Crystal record: Mo2Sn3Te10 (C2/m)

This crystal was derived from V2Sn3Se10 (C2/m; itself made from SnSe2 by substitution) by replacing Se by Te, then replacing V by Mo.

Method
PBEsol: plane-wave DFT (our DFT code), gave the structure
HSE06: hybrid DFT (our DFT code), at the PBEsol geometry
MACE-MPA-0: machine-learned potential, relaxed for itself
MVS: meta-GGA DFT (VASP), at the PBEsol geometry

Computing times, on virtual CPUs of a shared Intel Xeon server
Method | k-points | One run
PBEsol (our DFT code) | 8×8×2 | 2.6 min on 2 CPUs
MVS (VASP) | 8×8×2 | not given
r2SCAN (VASP) | 8×8×2 | not given
HSE06 (our DFT code) | 8×8×2 | 1.8 min on 16 CPUs
MACE-MPA-0 | n/a | under 1 s on 1 CPU
PBEsol+DMFT (w2dynamics) | 10×10×2 | not given
One run is the wall time to compute the 15-atom cell from scratch, at fixed geometry with those k-points, plus any analysis of its bands, orbitals and charges, which differs between methods. DMFT's k-points and times are for primitive cells, which can have fewer atoms, and one run covers its bands and all the iterations of its loop.

A machine-learned potential finds that this structure, once disturbed, distorts and gains at least 15 meV per atom. HSE06 tends to make a metal's bands too wide and its moments too large, so a GGA is often nearer to measurement. MVS is the meta-GGA “made very simple”, a forerunner of SCAN. The density of states is a broadened average over interpolated bands, and can be 20% or more from the value at the Fermi level itself.

Structure
Monoclinic, C2/m (No. 12), with a = 14.906 Å, b = 3.691 Å, c = 15.856 Å, β = 103.8°
Mo 4i (0.1036, 0, 0.8014)
Te 4i (0.5312, 0, 0.1929), 4i (0.2624, 0, 0.2007), 4i (0.8468, 0, 0.0237), 4i (0.3553, 0, 0.5899), 4i (0.0510, 0, 0.6289)
Sn 4i (0.2967, 0, 0.3977), 2b (0, 1/2, 0)

Stability
At 0 K, MACE-MPA-0 finds it unstable, with imaginary vibration in a supercell of 30 atoms (down to 103i cm⁻¹).

Properties
Formation energy (eV/atom): PBEsol gives −0.093, MACE-MPA-0 gives −0.135
Volume per atom (Å³): PBEsol gives 28.24, MACE-MPA-0 gives 30.32
Bulk modulus (GPa): MACE-MPA-0 gives 28
Density of states within 0.4 eV of E_F (states/eV per atom): PBEsol gives 0.58, HSE06 gives 0.44, MVS gives 0.52

It has no band gap in PBEsol, and the states at the Fermi level are mainly Te p and Mo d. It has none in HSE06 either. Dynamical mean-field theory (PBEsol+DMFT in w2dynamics; U = 3.2 eV and J = 0.53 eV on Mo d; a static U of 2 eV on Te p) describes the paramagnet at 600 K. Such results depend on U and J, and some true Mott insulators stay metals. The paramagnet is a Fermi liquid. It has a mass enhancement of 1.2 and no large unscreened d moment.